Relaxed structures: SnSi6Ge7

One point defect at a time was put into SnSi6Ge7: Ge vacancy (site 7 of 7); Ge interstitial; Li interstitial. The perfect cell has 42 atoms. Its lattice was held, and the atoms relaxed.

SnSi6Ge7 (Cm), relaxed in PBE (VASP):
{"group": "Cm", "cell": {"a": 6.959, "b": 4.018, "c": 23.117, "beta": 95.76}, "sites": [["Ge", "2a", 0.0323, 0.5, 0.597], ["Ge", "2a", 0.106, 0, 0.3181], ["Ge", "2a", 0.1797, 0.5, 0.0392], ["Ge", "2a", 0.2537, 0, 0.761], ["Ge", "2a", 0.3192, 0.5, 0.4575], ["Ge", "2a", 0.3929, 0, 0.1787], ["Ge", "2a", 0.4665, 0.5, 0.8996], ["Si", "2a", 0.0016, 0, 0.0051], ["Si", "2a", 0.1412, 0, 0.4235], ["Si", "2a", 0.2149, 0.5, 0.1447], ["Si", "2a", 0.2885, 0, 0.8653], ["Si", "2a", 0.3544, 0.5, 0.5631], ["Si", "2a", 0.4281, 0, 0.2841], ["Sn", "2a", 0.0711, 0.5, 0.7132]]}

A neutral Ge vacancy (site 7 of 7) in SnSi6Ge7 (Cm), 42-atom cell, relaxed in PBE (VASP):
41
Lattice="-6.0268 -3.4796 0 6.0268 -3.4796 0 2.0089 1.1599 23.0008" pbc="T T T"
Si -2.001 -3.475 1.941
Ge 2.013 -3.476 2.184
Ge 0.005 0.002 2.184
Si -3.947 -2.354 2.878
Si -0.059 -2.354 2.884
Si 4.023 -2.241 2.878
Ge -3.984 -2.335 5.311
Ge -0.027 -2.335 5.316
Ge 4.021 -2.282 5.311
Sn 0.02 -4.648 6.465
Sn 4.021 -4.618 6.465
Sn 1.997 -1.167 6.465
Ge 0.007 -4.643 9.17
Ge 4.019 -4.631 9.17
Ge 2.004 -1.163 9.17
Si -2.007 -3.479 9.959
Si 2.009 -3.478 9.977
Si 0.001 0 9.977
Ge -2.008 -3.479 12.415
Ge 2.008 -3.478 12.427
Ge 0 -0.002 12.427
Si -4.017 -2.321 13.225
Si -0.001 -2.32 13.236
Si 4.018 -2.318 13.225
Ge -4.018 -2.321 15.672
Ge -0.002 -2.321 15.692
Ge 4.016 -2.319 15.672
Si -0.001 -4.65 16.485
Si 4.008 -4.634 16.485
Si 2.015 -1.156 16.484
Ge -0.003 -4.65 18.938
Ge 4.007 -4.637 18.938
Ge 2.01 -1.159 18.937
Si -1.985 -3.466 19.754
Si 1.975 -3.465 19.761
Si -0.004 -0.037 19.761
Ge -1.841 -3.383 22.214
Ge 1.827 -3.38 22.225
Ge -0.005 -0.208 22.225
Si -4.021 -2.322 22.776
Si 4.014 -2.321 22.776

A neutral Ge interstitial in SnSi6Ge7 (Cm), 42-atom cell, relaxed in PBE (VASP):
43
Lattice="-6.0268 -3.4796 0 6.0268 -3.4796 0 2.0089 1.1599 23.0008" pbc="T T T"
Ge 1.898 -3.45 2.069
Ge 5.948 -3.398 2.07
Ge -2.117 -3.417 2.202
Si 3.896 -2.3 2.817
Si -0.078 -2.224 2.817
Si 1.874 -5.72 2.95
Ge 0.717 -5.052 5.005
Ge 0.144 -2.578 5.169
Ge 4.312 -2.313 5.17
Sn 4.02 -4.53 6.661
Sn 1.915 -1.22 6.663
Sn -1.287 -3.897 7.142
Ge 1.585 -5.557 7.226
Ge 0.338 -4.835 9.44
Ge 2.215 -1.38 9.385
Ge -1.715 -1.226 9.383
Si -1.777 -3.612 10.081
Si 2.293 -3.631 10.229
Si 0.275 -0.17 10.228
Ge -1.854 -3.569 12.512
Ge 2.179 -3.579 12.607
Ge 0.171 -0.098 12.606
Si -3.854 -2.415 13.332
Si 0.146 -2.421 13.315
Si 4.179 -2.397 13.31
Ge -3.908 -2.384 15.718
Ge 0.097 -2.386 15.709
Ge 4.124 -2.37 15.702
Si 0.099 -4.699 16.458
Si -1.914 -1.208 16.452
Si 2.104 -1.218 16.452
Ge 0.045 -4.669 18.847
Ge -1.97 -1.178 18.843
Ge 2.054 -1.185 18.843
Si -1.968 -3.495 19.582
Si 2.036 -3.495 19.591
Si 0.036 -0.028 19.589
Ge -2.018 -3.465 21.973
Ge 1.977 -3.462 21.982
Ge 6.01 -3.481 21.979
Si 1.986 -5.786 22.692
Si 3.994 -2.307 22.691
Si -0.037 -2.3 22.776

A neutral Li interstitial in SnSi6Ge7 (Cm), 42-atom cell, relaxed in PBE (VASP):
43
Lattice="-6.0268 -3.4796 0 6.0268 -3.4796 0 2.0089 1.1599 23.0008" pbc="T T T"
Ge -2.057 -3.453 2.219
Ge 1.962 -3.453 2.302
Ge 5.979 -3.452 2.302
Si 1.951 -5.769 3.077
Si -0.04 -2.289 3.073
Si 3.968 -2.304 3.077
Li -2.056 -3.453 4.742
Ge 1.885 -5.728 5.509
Ge 3.971 -2.382 5.509
Ge 0.031 -2.248 5.508
Sn -0.095 -4.585 6.665
Sn -2.056 -1.189 6.665
Sn 2.009 -1.106 6.666
Ge -0.048 -4.612 9.34
Ge 3.971 -4.614 9.34
Ge 1.963 -1.132 9.342
Si -2.057 -3.453 10.102
Si 1.96 -3.454 10.095
Si 5.978 -3.454 10.095
Ge -2.055 -3.452 12.525
Ge 1.964 -3.452 12.52
Ge 5.981 -3.452 12.52
Si 1.962 -5.772 13.293
Si -0.046 -2.292 13.292
Si 3.971 -2.293 13.293
Ge 1.964 -5.771 15.715
Ge -0.045 -2.292 15.714
Ge 3.973 -2.292 15.715
Si -0.046 -4.612 16.485
Si 3.972 -4.613 16.485
Si 1.963 -1.133 16.485
Ge -0.045 -4.61 18.905
Ge 3.974 -4.612 18.905
Ge 1.962 -1.133 18.906
Si -2.057 -3.453 19.674
Si 1.964 -3.454 19.675
Si 5.98 -3.45 19.675
Ge -2.066 -3.459 22.096
Ge 1.976 -3.459 22.096
Ge 5.982 -3.438 22.096
Si -0.047 -2.293 22.812
Si 1.962 -5.773 22.878
Si 3.97 -2.293 22.878
